La2Zn3 (P-3m1)

This crystal was modelled from Sr2Zn3 (P-3m1) by replacing Sr by La.

We optimised the atoms and lattice with plane-wave r2SCAN in our DFT code, keeping the symmetry. For comparison we relaxed it with PBEsol (our DFT code).

Computing times, on virtual CPUs of a shared AMD EPYC server
Method | k-points | One run
r2SCAN (our DFT code) | 10×10×4 | 34 s on 1 CPU
PBEsol (our DFT code) | 10×10×4 | 18 s on 1 CPU
mTASK (VASP) | 10×10×4 | not given
HSE06 (our DFT code) | 8×8×3 | 36 s on 2 CPUs
HSEsol+SOC (our DFT code) | 8×8×3 | 80 s on 8 CPUs
One run is the wall time to compute the 5-atom cell from scratch, at fixed geometry with those k-points, plus any analysis of its bands, orbitals and charges, which differs between methods.

The cell's proportions changed by 37% as it relaxed. The plasma energy is the unscreened one, from the bands' slopes on the Fermi surface, which was sampled on a fine grid of its own, and not on the k-mesh. It is not the plasmon's energy, which is shifted by transitions between bands. Among metals that have been measured, Drude fits to optical data mostly come within 10% of such values for simple and noble metals. They are up to about 40% lower for transition metals and their compounds, and lower still for strongly correlated ones. The mean over directions is a root mean square. The resistivity is only the part that phonons cause in a perfect, ordered crystal, by the Boltzmann equation with harmonic phonons and no thermal expansion. In tests, half of 74 compounds measured 1.1 to 2 times r2SCAN's value, or 1.2 to 2.1 times PBEsol's, in part from their defects. A quarter measured more, carbides often several times as much, and a few about a third less than was computed. With a mean free path under about 3 nm a real metal's resistivity begins to saturate. That is left out, and may be why PBEsol puts titanium's and vanadium's about 25% high. The mean over directions is the inverse of the mean conductivity, and is near a polycrystal's value.

The crystal is trigonal (P-3m1). Its primitive cell in fractional coordinates:
a, b, c = 4.4, 4.4, 6.969 Å; α, β, γ = 90°, 90°, 120°
Zn 0 0 0
Zn 0.3333 0.6667 0.8963
Zn 0.6667 0.3333 0.1037
La 0.3333 0.6667 0.3404
La 0.6667 0.3333 0.6596

Property | Method and value
Formation energy (eV/atom) | r2SCAN gives −0.215, PBEsol gives −0.173
Volume per atom (Å³) | r2SCAN gives 23.37, PBEsol gives 21.65
Resistivity from phonons at 300 K (mean over directions), in μΩ cm | PBEsol gives 82.0
Drude plasma energy (mean over directions), in eV | r2SCAN gives 3.78, PBEsol gives 3.72

It has no band gap in r2SCAN. It has none in HSE06 or HSEsol+SOC either. PBEsol+D3(BJ) in the program GPAW has no result, as it didn't converge within the allowed steps. rSCAN in the program GPAW has no result, as it didn't converge within the allowed steps.

At 0 K, PBEsol finds no imaginary vibration in a supercell of 160 atoms.